Relaxed structures: PaO2

In PaO2, one Pa atom in 8 was replaced by Zr, Nb or Gd. All runs used one cell of 24 atoms, in which the atoms and the lattice relaxed.

PaO2 (Fm-3m), relaxed in PBEsol (our DFT code):
{"group": "Fm-3m", "cell": {"a": 5.392}, "sites": [["O", "8c", 0.25, 0.25, 0.25], ["Pa", "4a", 0, 0, 0]]}

PaO2 (Fm-3m), relaxed in HSE06 (our DFT code):
{"group": "Fm-3m", "cell": {"a": 5.394}, "sites": [["O", "8c", 0.25, 0.25, 0.25], ["Pa", "4a", 0, 0, 0]]}

Zr substituting for Pa in PaO2 (Fm-3m), 1 in 8, relaxed in PBEsol (our DFT code):
{"group": "Fm-3m", "cell": {"a": 10.713}, "sites": [["O", "32f", 0.1225, 0.1225, 0.1225], ["O", "32f", 0.1248, 0.1248, 0.3752], ["Pa", "4b", 0, 0, 0.5], ["Pa", "24d", 0, 0.25, 0.25], ["Zr", "4a", 0, 0, 0]]}

Zr substituting for Pa in PaO2 (Fm-3m), 1 in 8, relaxed in r2SCAN (VASP):
{"group": "Fm-3m", "cell": {"a": 10.797}, "sites": [["O", "32f", 0.1224, 0.1224, 0.1224], ["O", "32f", 0.1247, 0.1247, 0.3753], ["Pa", "4b", 0, 0, 0.5], ["Pa", "24d", 0, 0.25, 0.25], ["Zr", "4a", 0, 0, 0]]}

Zr substituting for Pa in PaO2 (Fm-3m), 1 in 8, relaxed in HSE06 (our DFT code):
{"group": "Fm-3m", "cell": {"a": 10.72}, "sites": [["O", "32f", 0.1214, 0.1214, 0.1214], ["O", "32f", 0.1236, 0.1236, 0.3764], ["Pa", "4b", 0, 0, 0.5], ["Pa", "24d", 0, 0.25, 0.25], ["Zr", "4a", 0, 0, 0]]}

Nb substituting for Pa in PaO2 (Fm-3m), 1 in 8, relaxed in PBEsol (our DFT code):
{"group": "Fm-3m", "cell": {"a": 10.695}, "sites": [["Nb", "4a", 0, 0, 0], ["O", "32f", 0.1235, 0.1235, 0.1235], ["O", "32f", 0.1243, 0.1243, 0.3757], ["Pa", "4b", 0, 0, 0.5], ["Pa", "24d", 0, 0.25, 0.25]]}

Nb substituting for Pa in PaO2 (Fm-3m), 1 in 8, relaxed in r2SCAN (VASP):
{"group": "Fm-3m", "cell": {"a": 10.781}, "sites": [["Nb", "4a", 0, 0, 0], ["O", "32f", 0.1242, 0.1242, 0.3758], ["O", "32f", 0.1242, 0.1242, 0.1242], ["Pa", "4b", 0, 0, 0.5], ["Pa", "24d", 0, 0.25, 0.25]]}

Nb substituting for Pa in PaO2 (Fm-3m), 1 in 8, relaxed in HSE06 (our DFT code):
{"group": "Fm-3m", "cell": {"a": 10.709}, "sites": [["Nb", "4a", 0, 0, 0], ["O", "32f", 0.123, 0.123, 0.377], ["O", "32f", 0.1246, 0.1246, 0.1246], ["Pa", "4b", 0, 0, 0.5], ["Pa", "24d", 0, 0.25, 0.25]]}

Gd substituting for Pa in PaO2 (Fm-3m), 1 in 8, spin-polarized, relaxed in PBEsol (our DFT code):
{"group": "Fm-3m", "cell": {"a": 10.786}, "sites": [["Gd", "4a", 0, 0, 0], ["O", "32f", 0.1246, 0.1246, 0.3754], ["O", "32f", 0.1287, 0.1287, 0.1287], ["Pa", "4b", 0, 0, 0.5], ["Pa", "24d", 0, 0.25, 0.25]]}

Gd substituting for Pa in PaO2 (Fm-3m), 1 in 8, spin-polarized, relaxed in HSE06 (our DFT code) (doubtful):
{"group": "Fm-3m", "cell": {"a": 10.941}, "sites": [["Gd", "4a", 0, 0, 0], ["O", "32f", 0.1208, 0.1208, 0.3792], ["O", "32f", 0.1289, 0.1289, 0.1289], ["Pa", "4b", 0, 0, 0.5], ["Pa", "24d", 0, 0.25, 0.25]]}
